Computed properties of RuBC (P-6m2)

This crystal was derived from FeBC (P-6m2; itself made from MgB2 by substitution) by replacing Fe by Ru.

The geometry is from PBE (GPAW, 650 eV cutoff) under symmetry constraints. Single-point runs followed with r2SCAN (VASP) and PBEsol (VASP). Values from the machine-learned potential MACE-MPA-0 follow a separate relaxation.

Computing times, on virtual CPUs of a shared server
Method | k-points | One run
PBE (GPAW) | 16×16×10 | 1.7 min on 2 CPUs
PBEsol (VASP) | 16×16×10 | not given
r2SCAN (VASP) | 16×16×10 | not given
MACE-MPA-0 | n/a | under 1 s on 1 CPU
One run is the wall time to compute the 3-atom cell from scratch, at fixed geometry with those k-points, plus any analysis of its bands, orbitals and charges, which differs between methods.

A machine-learned potential finds that this structure, once disturbed, distorts and gains at least 318 meV per atom. The density of states is a broadened average over interpolated bands, and can be 20% or more from the value at the Fermi level itself. The formation energy's elemental references include diamond-cubic C. The Fermi velocity is from interpolated bands, which at times puts it 10 to 20% too low. The spins were started parallel, and another order may lie lower.

Property | PBE | MACE-MPA-0 | r2SCAN | PBEsol
Formation energy (eV/atom) | 0.521 | 0.406 | n/a | n/a
Spin moment per atom (μB) | 0.32 | n/a | 0.48 | 0.25
Volume per atom (Å³) | 9.01 | 8.52 | n/a | n/a
Density of states at E_F (states/eV per atom) | 0.73 | n/a | 0.45 | 0.83
Mean Fermi velocity (10⁵ m/s) | 3.9 | n/a | 5.2 | 3.8

It has no band gap in PBE, and the states at the Fermi level are mainly Ru d. All-electron LDA in the program FLEUR disagrees on the spin moment per atom, giving 0.00 μB.

At 0 K, MACE-MPA-0 finds it unstable, with imaginary vibration at the zone centre (down to 193i cm⁻¹). In PBE it is unstable against its elements.

The crystal is hexagonal (P-6m2). Its primitive cell in POSCAR format:
RuBC
1.0
2.7314 0 0
-1.3657 2.3655 0
0 0 4.1828
B C Ru
1 1 1
Direct
0.6667 0.3333 0.5
0.3333 0.6667 0.5
0 0 0